Ti5W3 (Im-3m)

This crystal was built from W (Im-3m) by replacing 62.5% of the W by Mo in an ordered pattern, then replacing Mo by Ti.

How was it computed?
The geometry is from PBE (Quantum ESPRESSO, 50 Ry cutoff) under symmetry constraints. Values from the machine-learned potential PET-OMat-S follow a separate relaxation.

Computing times, on virtual CPUs of a shared server
Method | k-points | One run
PBE (Quantum ESPRESSO) | 9×9×9 | 2.3 min on 8 CPUs
PET-OMat-S | n/a | under 1 s on 1 CPU
One run is the wall time to compute the 8-atom cell from scratch, at fixed geometry with those k-points, plus any analysis of its bands, orbitals and charges, which differs between methods.

The density of states is a broadened average over interpolated bands, and can be 20% or more from the value at the Fermi level itself.

Where are the atoms?
The crystal is cubic (Im-3m). Its primitive cell in fractional coordinates:
a, b, c = 5.525, 5.525, 5.525 Å; α, β, γ = 109.47°, 109.47°, 109.47°
Ti 0 0 0
Ti 0 0.5 0.5
Ti 0.5 0 0
Ti 0.5 0 0.5
Ti 0.5 0.5 0
W 0 0 0.5
W 0 0.5 0
W 0.5 0.5 0.5

What is known of its stability?
At 0 K, PET-OMat-S finds it unstable, with imaginary vibration at the zone centre (down to 70i cm⁻¹). In PBE it is unstable against its elements.

What does the calculation predict?
Property | Method and value
Formation energy (eV/atom) | PBE gives 0.071, PET-OMat-S gives 0.076
Volume per atom (Å³) | PBE gives 16.22, PET-OMat-S gives 16.27
Bulk modulus (GPa) | PET-OMat-S gives 156
Density of states at E_F (states/eV per atom) | PBE gives 1.68

It has no band gap in PBE, and the states at the Fermi level are mainly Ti d and W d. The force field EAM disagrees on the bulk modulus, giving 198 GPa.